Ta2NbN3 (P-6)

The starting structure is that of TaN (P-62m), with 1/3 of the Ta replaced by Nb in one ordered arrangement.

PBE: plane-wave DFT (our DFT code), gave the structure
MACE-MPA-0: machine-learned potential, relaxed for itself

Computing times, on virtual CPUs of a shared Intel Xeon (Granite Rapids) server
Method | k-points | One run
PBE (our DFT code) | 9×9×13 | 51 s on 1 CPU
LAK (VASP) | 9×9×13 | not given
MACE-MPA-0 | n/a | under 1 s on 1 CPU
One run is the wall time to compute the 6-atom cell from scratch, at fixed geometry with those k-points, plus any analysis of its bands, orbitals and charges, which differs between methods.

The density of states is a broadened average over interpolated bands, and can be 20% or more from the value at the Fermi level itself.

Property | Method and value
Formation energy (eV/atom) | PBE gives −1.157, MACE-MPA-0 gives −1.014
Bulk modulus (GPa) | PBE gives 295, MACE-MPA-0 gives 362
Density of states within 0.4 eV of E_F (states/eV per atom) | PBE gives 0.12
Shear modulus (GPa) | PBE gives 177, MACE-MPA-0 gives 99

At 0 K, PBE finds no imaginary vibration at the zone centre, though MACE-MPA-0 finds a vibration that is very soft or unstable.

{"space_group": "P-6 (No. 174)", "abc_angstrom": [5.232, 5.232, 2.923], "angles": [90, 90, 120], "sites": [["N", "3j", 0.0033, 0.3922, 0], ["Nb", "1f", 0.6667, 0.3333, 0.5], ["Ta", "1a", 0, 0, 0], ["Ta", "1d", 0.3333, 0.6667, 0.5]]}